Relaxed structures: MgS2

In MgS2, every S atom was replaced by Se or Te. Each began in the structure of MgS2, and the atoms and the lattice relaxed within its symmetry.

MgS2 (R-3m), relaxed in r2SCAN (VASP):
{"group": "R-3m", "cell": {"a": 3.934, "c": 13.693}, "sites": [["Mg", "3b", 0, 0, 0.5], ["S", "6c", 0, 0, 0.076]]}

MgS2 (R-3m), relaxed in WC (GPAW):
{"group": "R-3m", "cell": {"a": 3.936, "c": 13.632}, "sites": [["Mg", "3b", 0, 0, 0.5], ["S", "6c", 0, 0, 0.0769]]}

MgS2 (R-3m), relaxed in LDA (CP2K):
{"group": "R-3m", "cell": {"a": 3.934, "c": 13.503}, "sites": [["Mg", "3b", 0, 0, 0.5], ["S", "6c", 0, 0, 0.0771]]}

MgSe2 (R-3m), relaxed in WC (GPAW):
{"group": "R-3m", "cell": {"a": 4.167, "c": 14.714}, "sites": [["Mg", "3b", 0, 0, 0.5], ["Se", "6c", 0, 0, 0.0814]]}

MgSe2 (R-3m), relaxed in LDA (CP2K):
{"group": "R-3m", "cell": {"a": 4.16, "c": 14.638}, "sites": [["Mg", "3b", 0, 0, 0.5], ["Se", "6c", 0, 0, 0.0817]]}

MgTe2 (R-3m), unstable to distortion according to a learned potential, relaxed in r2SCAN (VASP):
{"group": "R-3m", "cell": {"a": 4.531, "c": 16.672}, "sites": [["Mg", "3b", 0, 0, 0.5], ["Te", "6c", 0, 0, 0.0833]]}

MgTe2 (R-3m), unstable to distortion according to a learned potential, relaxed in WC (GPAW):
{"group": "R-3m", "cell": {"a": 4.502, "c": 16.546}, "sites": [["Mg", "3b", 0, 0, 0.5], ["Te", "6c", 0, 0, 0.0839]]}

MgTe2 (R-3m), unstable to distortion according to a learned potential, relaxed in LDA (CP2K):
{"group": "R-3m", "cell": {"a": 4.498, "c": 16.595}, "sites": [["Mg", "3b", 0, 0, 0.5], ["Te", "6c", 0, 0, 0.0842]]}
